Relaxed structures: Zr5Ti3N8

In Zr5Ti3N8, one Zr atom in 10 (site 1 of 4) was replaced by Mo, Hf or Ta. All runs used one cell of 32 atoms, in which the atoms and the lattice relaxed.

Zr5Ti3N8 (Cmm2), relaxed in HSE06:
{"group": "Cmm2", "cell": {"a": 6.282, "b": 8.899, "c": 6.282}, "sites": [["N", "4d", 0.2441, 0, 0.2435], ["N", "4d", 0.2443, 0, 0.7549], ["N", "4e", 0, 0.2445, 0.012], ["N", "4e", 0, 0.2499, 0.4896], ["Ti", "2a", 0, 0, 0.0087], ["Ti", "4c", 0.25, 0.25, 0.2461], ["Zr", "2a", 0, 0, 0.4927], ["Zr", "2b", 0, 0.5, 0.005], ["Zr", "2b", 0, 0.5, 0.4929], ["Zr", "4c", 0.25, 0.25, 0.7543]]}

Mo substituting for Zr (site 1 of 4) in Zr5Ti3N8 (Cmm2), 1 in 10, relaxed in r2SCAN:
32
Lattice="6.2729 0 0 -3.1364 -4.4564 -6.3089 -3.1364 4.4564 -6.3089" pbc="T T T"
Zr -3.136 0 -12.557
Ti 0 0 -12.572
N -4.742 0 -11.087
N -1.531 0 -11.087
Zr -3.136 0 -9.519
Zr 0 0 -9.511
Zr -1.588 -2.255 -7.874
Zr 1.588 -2.255 -7.874
N -1.529 0 -7.851
N 1.529 0 -7.851
Zr -1.588 2.255 -7.874
Zr 1.588 2.255 -7.874
N 0 -2.179 -6.25
Zr -3.136 0 -6.317
N 0 2.179 -6.25
N 3.136 -2.274 -6.216
Ti 0 0 -6.157
N 3.136 2.274 -6.216
N -1.547 0 -4.767
N 1.547 0 -4.767
Ti -1.549 -2.177 -4.748
Ti 1.549 -2.177 -4.748
Ti -1.549 2.177 -4.748
Ti 1.549 2.177 -4.748
N 0 -2.227 -3.24
N 3.136 -2.222 -3.219
Mo 0 0 -3.217
Zr 3.136 0 -3.197
N 0 2.227 -3.24
N 3.136 2.222 -3.219
N 1.53 0 -1.543
N 4.743 0 -1.543

Mo substituting for Zr (site 1 of 4) in Zr5Ti3N8 (Cmm2), 1 in 10, relaxed in PBEsol:
32
Lattice="6.2257 0 0 -3.1129 -4.4232 -6.2598 -3.1129 4.4232 -6.2598" pbc="T T T"
Zr -3.113 0 -12.477
Ti 0 0 -12.478
N -4.706 0 -11.005
N -1.52 0 -11.005
Zr -3.113 0 -9.44
Zr 0 0 -9.432
Zr -1.572 -2.233 -7.814
Zr 1.572 -2.233 -7.814
N -1.518 0 -7.783
N 1.518 0 -7.783
Zr -1.572 2.233 -7.814
Zr 1.572 2.233 -7.814
N 3.113 -2.261 -6.168
N 0 -2.159 -6.194
Zr 3.113 0 -6.249
N 0 2.159 -6.194
N 3.113 2.261 -6.168
Ti 0 0 -6.132
Ti -1.541 -2.174 -4.709
Ti 1.541 -2.174 -4.709
N -1.522 0 -4.721
N 1.522 0 -4.721
Ti -1.541 2.174 -4.709
Ti 1.541 2.174 -4.709
N 0 -2.198 -3.216
N 3.113 -2.206 -3.201
Mo 0 0 -3.191
Zr 3.113 0 -3.164
N 0 2.198 -3.216
N 3.113 2.206 -3.201
N 1.502 0 -1.54
N 4.724 0 -1.54

Mo substituting for Zr (site 1 of 4) in Zr5Ti3N8 (Cmm2), 1 in 10, relaxed in HSE06:
32
Lattice="6.2304 0 0 -3.1152 -4.4335 -6.2764 -3.1152 4.4335 -6.2764" pbc="T T T"
Zr -3.115 0 -12.483
Ti 0 0 -12.514
N -4.717 0 -11.036
N -1.513 0 -11.036
Zr -3.115 0 -9.473
Zr 0 0 -9.464
Zr -1.579 -2.243 -7.834
Zr 1.579 -2.243 -7.834
N -1.511 0 -7.81
N 1.511 0 -7.81
Zr -1.579 2.243 -7.834
Zr 1.579 2.243 -7.834
Zr -3.115 0 -6.3
N 3.115 -2.265 -6.172
N 0 -2.167 -6.217
N 0 2.167 -6.217
N 3.115 2.265 -6.172
Ti 0 0 -6.113
Ti -1.535 -2.144 -4.721
Ti 1.535 -2.144 -4.721
N -1.545 0 -4.75
N 1.545 0 -4.75
Ti -1.535 2.144 -4.721
Ti 1.535 2.144 -4.721
N 0 -2.222 -3.23
N 3.115 -2.21 -3.207
Mo 0 0 -3.198
Zr 3.115 0 -3.179
N 0 2.222 -3.23
N 3.115 2.21 -3.207
N 1.523 0 -1.526
N 4.708 0 -1.526

Hf substituting for Zr (site 1 of 4) in Zr5Ti3N8 (Cmm2), 1 in 10, relaxed in r2SCAN:
32
Lattice="6.3155 0 0 -3.1578 -4.4709 -6.3087 -3.1578 4.4709 -6.3087" pbc="T T T"
Zr -3.158 0 -12.595
Ti 0 0 -12.562
N -4.768 0 -11.081
N -1.548 0 -11.081
Zr -3.158 0 -9.504
Zr 0 0 -9.509
Zr -1.576 -2.232 -7.855
Zr 1.576 -2.232 -7.855
N -1.548 0 -7.854
N 1.548 0 -7.854
Zr -1.576 2.232 -7.855
Zr 1.576 2.232 -7.855
Ti 0 0 -6.268
Zr 3.158 0 -6.267
N 3.158 -2.281 -6.239
N 0 -2.19 -6.232
N 0 2.19 -6.232
N 3.158 2.281 -6.239
Ti -1.583 -2.245 -4.76
Ti 1.583 -2.245 -4.76
N -1.528 0 -4.751
N 1.528 0 -4.751
Ti -1.583 2.245 -4.76
Ti 1.583 2.245 -4.76
N 0 -2.212 -3.215
N 3.158 -2.237 -3.217
Hf 0 0 -3.205
Zr 3.158 0 -3.194
N 0 2.212 -3.215
N 3.158 2.237 -3.217
N 1.524 0 -1.569
N 4.791 0 -1.569

Hf substituting for Zr (site 1 of 4) in Zr5Ti3N8 (Cmm2), 1 in 10, relaxed in PBEsol:
32
Lattice="6.2679 0 0 -3.1339 -4.4401 -6.2634 -3.1339 4.4401 -6.2634" pbc="T T T"
Zr -3.134 0 -12.507
Ti 0 0 -12.48
N -4.734 0 -11.004
N -1.534 0 -11.004
Zr -3.134 0 -9.432
Zr 0 0 -9.436
Zr -1.565 -2.217 -7.802
Zr 1.565 -2.217 -7.802
N -1.533 0 -7.794
N 1.533 0 -7.794
Zr -1.565 2.217 -7.802
Zr 1.565 2.217 -7.802
N 3.134 -2.268 -6.188
N 0 -2.172 -6.183
Ti 0 0 -6.228
Zr 3.134 0 -6.226
N 0 2.172 -6.183
N 3.134 2.268 -6.188
Ti -1.571 -2.227 -4.721
Ti 1.571 -2.227 -4.721
N -1.517 0 -4.723
N 1.517 0 -4.723
Ti -1.571 2.227 -4.721
Ti 1.571 2.227 -4.721
N 0 -2.201 -3.199
N 3.134 -2.221 -3.199
Hf 0 0 -3.176
Zr 3.134 0 -3.168
N 0 2.201 -3.199
N 3.134 2.221 -3.199
N 1.514 0 -1.551
N 4.754 0 -1.551

Hf substituting for Zr (site 1 of 4) in Zr5Ti3N8 (Cmm2), 1 in 10, relaxed in HSE06:
32
Lattice="6.2802 0 0 -3.1401 -4.4468 -6.2759 -3.1401 4.4468 -6.2759" pbc="T T T"
Zr -3.14 0 -12.529
Ti 0 0 -12.491
N -4.744 0 -11.024
N -1.536 0 -11.024
Zr -3.14 0 -9.456
Zr 0 0 -9.457
Zr -1.566 -2.22 -7.814
Zr 1.566 -2.22 -7.814
N -1.537 0 -7.811
N 1.537 0 -7.811
Zr -1.566 2.22 -7.814
Zr 1.566 2.22 -7.814
N 3.14 -2.271 -6.205
N 0 -2.176 -6.195
Ti 0 0 -6.235
Zr 3.14 0 -6.236
N 0 2.176 -6.195
N 3.14 2.271 -6.205
Ti -1.577 -2.235 -4.736
Ti 1.577 -2.235 -4.736
N -1.52 0 -4.733
N 1.52 0 -4.733
Ti -1.577 2.235 -4.736
Ti 1.577 2.235 -4.736
N 0 -2.204 -3.202
N 3.14 -2.225 -3.204
Hf 0 0 -3.187
Zr 3.14 0 -3.181
N 0 2.204 -3.202
N 3.14 2.225 -3.204
N 1.518 0 -1.556
N 4.762 0 -1.556

Ta substituting for Zr (site 1 of 4) in Zr5Ti3N8 (Cmm2), 1 in 10, relaxed in r2SCAN:
32
Lattice="6.2954 0 0 -3.1477 -4.4584 -6.2989 -3.1477 4.4584 -6.2989" pbc="T T T"
Zr -3.148 0 -12.583
Ti 0 0 -12.544
N -4.753 0 -11.073
N -1.542 0 -11.073
Zr -3.148 0 -9.499
Zr 0 0 -9.496
Zr -1.576 -2.234 -7.851
Zr 1.576 -2.234 -7.851
Zr -1.576 2.234 -7.851
Zr 1.576 2.234 -7.851
N -1.546 0 -7.834
N 1.546 0 -7.834
N 3.148 -2.279 -6.225
N 0 -2.176 -6.225
Ti 0 0 -6.224
Zr 3.148 0 -6.243
N 0 2.176 -6.225
N 3.148 2.279 -6.225
Ti -1.566 -2.222 -4.745
Ti 1.566 -2.222 -4.745
N -1.511 0 -4.728
N 1.511 0 -4.728
Ti -1.566 2.222 -4.745
Ti 1.566 2.222 -4.745
N 0 -2.188 -3.216
N 3.148 -2.228 -3.216
Ta 0 0 -3.214
Zr 3.148 0 -3.182
N 0 2.188 -3.216
N 3.148 2.228 -3.216
N 1.496 0 -1.58
N 4.8 0 -1.58

Ta substituting for Zr (site 1 of 4) in Zr5Ti3N8 (Cmm2), 1 in 10, relaxed in PBEsol:
32
Lattice="6.2498 0 0 -3.1249 -4.4277 -6.2531 -3.1249 4.4277 -6.2531" pbc="T T T"
Zr -3.125 0 -12.496
Ti 0 0 -12.46
N -4.719 0 -10.994
N -1.53 0 -10.994
Zr -3.125 0 -9.423
Zr 0 0 -9.422
Zr -1.565 -2.217 -7.796
Zr 1.565 -2.217 -7.796
N -1.531 0 -7.773
N 1.531 0 -7.773
Zr -1.565 2.217 -7.796
Zr 1.565 2.217 -7.796
N 3.125 -2.266 -6.175
N 0 -2.16 -6.175
Ti 0 0 -6.192
Zr 3.125 0 -6.2
N 0 2.16 -6.175
N 3.125 2.266 -6.175
Ti -1.558 -2.209 -4.709
Ti 1.558 -2.209 -4.709
N -1.497 0 -4.697
N 1.497 0 -4.697
Ti -1.558 2.209 -4.709
Ti 1.558 2.209 -4.709
N 0 -2.175 -3.199
N 3.125 -2.212 -3.197
Ta 0 0 -3.18
Zr 3.125 0 -3.157
N 0 2.175 -3.199
N 3.125 2.212 -3.197
N 1.486 0 -1.564
N 4.764 0 -1.564

Ta substituting for Zr (site 1 of 4) in Zr5Ti3N8 (Cmm2), 1 in 10, relaxed in HSE06:
32
Lattice="6.26 0 0 -3.13 -4.4336 -6.2648 -3.13 4.4336 -6.2648" pbc="T T T"
Zr -3.13 0 -12.513
Ti 0 0 -12.472
N -4.733 0 -11.016
N -1.527 0 -11.016
Zr -3.13 0 -9.454
Zr 0 0 -9.443
Zr -1.567 -2.221 -7.81
Zr 1.567 -2.221 -7.81
N -1.537 0 -7.791
N 1.537 0 -7.791
Zr -1.567 2.221 -7.81
Zr 1.567 2.221 -7.81
N 3.13 -2.271 -6.188
N 0 -2.16 -6.19
Ti 0 0 -6.179
Zr 3.13 0 -6.212
N 0 2.16 -6.19
N 3.13 2.271 -6.188
Ti -1.555 -2.208 -4.718
Ti 1.555 -2.208 -4.718
N -1.508 0 -4.709
N 1.508 0 -4.709
Ti -1.555 2.208 -4.718
Ti 1.555 2.208 -4.718
N 0 -2.181 -3.201
N 3.13 -2.215 -3.203
Ta 0 0 -3.201
Zr 3.13 0 -3.166
N 0 2.181 -3.201
N 3.13 2.215 -3.203
N 1.489 0 -1.564
N 4.771 0 -1.564
